Relaxed structures: HgMgSeTe

In HgMgSeTe, every Mg atom was replaced by Cd or Pb. Each began in the structure of HgMgSeTe, and the atoms and the lattice relaxed within its symmetry.

HgMgSeTe (R3m), relaxed in vdW-DF-cx (SIESTA):
{"group": "R3m", "cell": {"a": 4.498, "c": 21.629}, "sites": [["Hg", "3a", 0, 0, 0.9945], ["Mg", "3a", 0, 0, 0.5051], ["Se", "3a", 0, 0, 0.6245], ["Te", "3a", 0, 0, 0.1259]]}

HgPbSeTe (R3m), unstable to distortion according to a learned potential, relaxed in r2SCAN (VASP):
{"group": "R3m", "cell": {"a": 4.43, "c": 26.347}, "sites": [["Hg", "3a", 0, 0, 0.9966], ["Pb", "3a", 0, 0, 0.5069], ["Se", "3a", 0, 0, 0.6356], ["Te", "3a", 0, 0, 0.111]]}

HgPbSeTe (R3m), unstable to distortion according to a learned potential, relaxed in vdW-DF-cx (SIESTA):
{"group": "R3m", "cell": {"a": 4.445, "c": 25.818}, "sites": [["Hg", "3a", 0, 0, 0.9967], ["Pb", "3a", 0, 0, 0.5085], ["Se", "3a", 0, 0, 0.6342], ["Te", "3a", 0, 0, 0.1106]]}

HgCdSeTe (R3m), held on the lattice of HgMgSeTe, relaxed in r2SCAN (VASP) (doubtful: two programs disagree under PBEsol):
{"group": "R3m", "cell": {"a": 4.481, "c": 21.644}, "sites": [["Cd", "3a", 0, 0, 0.4955], ["Hg", "3a", 0, 0, 0.0049], ["Se", "3a", 0, 0, 0.3743], ["Te", "3a", 0, 0, 0.8753]]}

HgCdSeTe (R3m), held on the lattice of HgMgSeTe, relaxed in PBEsol (Quantum ESPRESSO) (doubtful: two programs disagree under PBEsol):
{"group": "R3m", "cell": {"a": 4.449, "c": 21.563}, "sites": [["Cd", "3a", 0, 0, 0.4951], ["Hg", "3a", 0, 0, 0.0052], ["Se", "3a", 0, 0, 0.3742], ["Te", "3a", 0, 0, 0.8754]]}

HgCdSeTe (R3m), held on the lattice of HgMgSeTe, relaxed in LDA (GPAW):
{"group": "R3m", "cell": {"a": 4.396, "c": 21.304}, "sites": [["Cd", "3a", 0, 0, 0.4957], ["Hg", "3a", 0, 0, 0.0045], ["Se", "3a", 0, 0, 0.3747], ["Te", "3a", 0, 0, 0.875]]}
